Orthorhombic CaPdMn from first principles

CaPdMn was modelled from CaPdCu (Imma) by replacing Cu by Mn.

The geometry is from PBEsol (our DFT code, 420 eV cutoff) under symmetry constraints. Single-point runs followed with the hybrid HSE06 (our DFT code) and r2SCAN (VASP). Values from the machine-learned potential SevenNet-0 follow a separate relaxation.

Computing times, on virtual CPUs of a shared AMD EPYC server
Method | k-points | One run
PBEsol (our DFT code) | 9×9×9 | 79 s on 1 CPU
r2SCAN (VASP) | 9×9×9 | not given
HSE06 (our DFT code) | 7×7×7 | 2 min on 8 CPUs
HISS (our DFT code) | 7×7×7 | 67 s on 8 CPUs
SevenNet-0 | n/a | under 1 s on 1 CPU
PBEsol+DMFT (w2dynamics) | 8×8×8 | not given
One run is the wall time to compute the 6-atom cell from scratch, at fixed geometry with those k-points, plus any analysis of its bands, orbitals and charges, which differs between methods. DMFT's k-points and times are for primitive cells, which can have fewer atoms, and one run covers its bands and all the iterations of its loop.

The formation energy's elemental references include antiferromagnetic fcc Mn. HSE06 tends to make a metal's bands too wide and its moments too large, so a GGA is often nearer to measurement. The density of states is a broadened average over interpolated bands, and can be 20% or more from the value at the Fermi level itself. Bulk CaPdMn was computed with parallel spins. At its relaxed geometry under PBEsol, the lower of two antiparallel starts ends about 135 meV per magnetic atom lower, so the moment, gap and stability given are not the ground state's.

The crystal is orthorhombic (Imma). Its primitive cell in POSCAR format:
CaPdMn
1.0
-2.6567 2.8069 3.7142
2.6567 -2.8069 3.7142
2.6567 2.8069 -3.7142
Ca Mn Pd
2 2 2
Direct
0.3775 0.6275 0.75
0.6225 0.3725 0.25
0 0.5 0
0 0 0.5
0.5 0 0.5
0 0 0

Property | Method and value
Formation energy (eV/atom) | PBEsol gives −0.181, SevenNet-0 gives −0.222
Spin moment per atom (μB) | PBEsol gives 1.22, HSE06 gives 1.39, r2SCAN gives 1.26
Volume per atom (Å³) | PBEsol gives 18.46, SevenNet-0 gives 19.92
Bulk modulus (GPa) | PBEsol gives 80, SevenNet-0 gives 71
Density of states at E_F (states/eV per atom) | PBEsol gives 0.73, HSE06 gives 0.47, r2SCAN gives 0.64
Shear modulus (GPa) | PBEsol gives 38, SevenNet-0 gives 24
Debye temperature from elasticity (K) | PBEsol gives 317, SevenNet-0 gives 258
Highest phonon at Γ (cm⁻¹) | PBEsol gives 249, SevenNet-0 gives 280

It has no band gap in PBEsol. It has none in HSE06 or HISS either. Dynamical mean-field theory (PBEsol+DMFT in w2dynamics; U = 6 eV and J = 0.76 eV on Mn d; U = 5.1 eV and J = 0.7 eV on Pd d) describes the paramagnet at 600 K. Such results depend on U and J. The paramagnet is a metal whose carriers scatter strongly off the large moments of Mn, so no mass enhancement is given. It has unscreened d moments of up to 3.6 μB.

At 0 K, PBEsol finds no imaginary vibration at the zone centre.